Relaxed structures: MgTe

One point defect at a time was put into MgTe: Mg vacancy; Te vacancy; O interstitial. The perfect cell has 36 atoms. Its lattice was held, and the atoms relaxed.

A neutral O interstitial in MgTe (P63mc), 36-atom cell, relaxed in PBE (VASP):
37
Lattice="6.9112 3.9902 7.4994 0 7.9804 -7.4994 -6.9112 3.9902 7.4994" pbc="T T T"
Te 0 8.641 -5.964
Mg 0 9.416 -3.273
Te 0 6.628 -2.826
Mg 0 6.718 0.039
Mg -2.379 10.729 0.097
Mg 2.379 10.729 0.097
O 0 2.247 0.217
Te -2.25 5.31 0.943
Te 2.25 5.31 0.943
Te -4.563 9.154 0.917
Te 4.563 9.154 0.917
Te 0 9.408 0.899
Mg -4.607 9.28 3.728
Mg 0 9.311 3.73
Mg 4.607 9.28 3.728
Mg -2.34 13.302 3.7
Mg 2.34 13.302 3.7
Mg -2.297 5.357 3.762
Mg 2.297 5.357 3.762
Te -2.316 10.636 4.637
Te 2.316 10.636 4.637
Te -4.628 6.638 4.66
Te 4.628 6.638 4.66
Te 0 6.666 4.703
Te -2.378 2.737 4.782
Te 2.378 2.737 4.782
Mg 0 14.286 7.424
Mg 0 6.567 7.538
Mg -5.016 6.682 7.458
Mg 5.016 6.682 7.458
Mg -2.337 10.511 7.459
Mg 2.337 10.511 7.459
Te -2.49 5.434 8.394
Te 2.49 5.434 8.394
Te 0 9.248 8.39
Mg 0 9.306 11.206
Te 0 6.625 12.139
